Relaxed structures: CdZn3O4

A uniaxial stress strained CdZn3O4 along [010]. Positive strain is tensile. Indices refer to the conventional cell of the ordered crystal (Pm). The atoms and the rest of the lattice relaxed, so that the only stress is the imposed one.

CdZn3O4 (Pm), -1% uniaxial strain along [010], relaxed in PBEsol (VASP):
{"group": "Pm", "cell": {"a": 5.385, "b": 3.267, "c": 5.827, "beta": 90.47}, "sites": [["Cd", "1a", 0.9949, 0, 0.6596], ["O", "1a", 0.1326, 0, 0.3116], ["O", "1a", 0.5861, 0, 0.6622], ["O", "1b", 0.1385, 0.5, 0.8627], ["O", "1b", 0.6289, 0.5, 0.1672], ["Zn", "1a", 0.4996, 0, 0.3268], ["Zn", "1b", 0.4997, 0.5, 0.8426], ["Zn", "1b", 0.9985, 0.5, 0.1672]]}

CdZn3O4 (Pm), +1% uniaxial strain along [010], relaxed in PBEsol (VASP):
{"group": "Pm", "cell": {"a": 5.354, "b": 3.333, "c": 5.777, "beta": 90.47}, "sites": [["Cd", "1a", 0.9968, 0, 0.6612], ["O", "1a", 0.131, 0, 0.3078], ["O", "1a", 0.5847, 0, 0.6652], ["O", "1b", 0.137, 0.5, 0.8597], ["O", "1b", 0.6275, 0.5, 0.1704], ["Zn", "1a", 0.5007, 0, 0.3256], ["Zn", "1b", 0.501, 0.5, 0.8414], ["Zn", "1b", 0.9999, 0.5, 0.1688]]}

CdZn3O4 (Pm), +2% uniaxial strain along [010], relaxed in PBEsol (VASP):
{"group": "Pm", "cell": {"a": 5.338, "b": 3.366, "c": 5.751, "beta": 90.46}, "sites": [["Cd", "1a", 0.9978, 0, 0.6621], ["O", "1a", 0.1302, 0, 0.3059], ["O", "1a", 0.584, 0, 0.6666], ["O", "1b", 0.1363, 0.5, 0.8582], ["O", "1b", 0.6268, 0.5, 0.1719], ["Zn", "1a", 0.5013, 0, 0.325], ["Zn", "1b", 0.0006, 0.5, 0.1697], ["Zn", "1b", 0.5017, 0.5, 0.8407]]}

CdZn3O4 (Pm), +2% uniaxial strain along [010], other dimensions held, relaxed in PBEsol (VASP):
{"group": "Pm", "cell": {"a": 5.37, "b": 3.366, "c": 5.802, "beta": 90.47}, "sites": [["Cd", "1a", 0.998, 0, 0.6619], ["O", "1a", 0.1302, 0, 0.3074], ["O", "1a", 0.5849, 0, 0.6657], ["O", "1b", 0.1363, 0.5, 0.859], ["O", "1b", 0.627, 0.5, 0.1707], ["Zn", "1a", 0.5009, 0, 0.3255], ["Zn", "1b", 0.0005, 0.5, 0.1688], ["Zn", "1b", 0.5009, 0.5, 0.841]]}
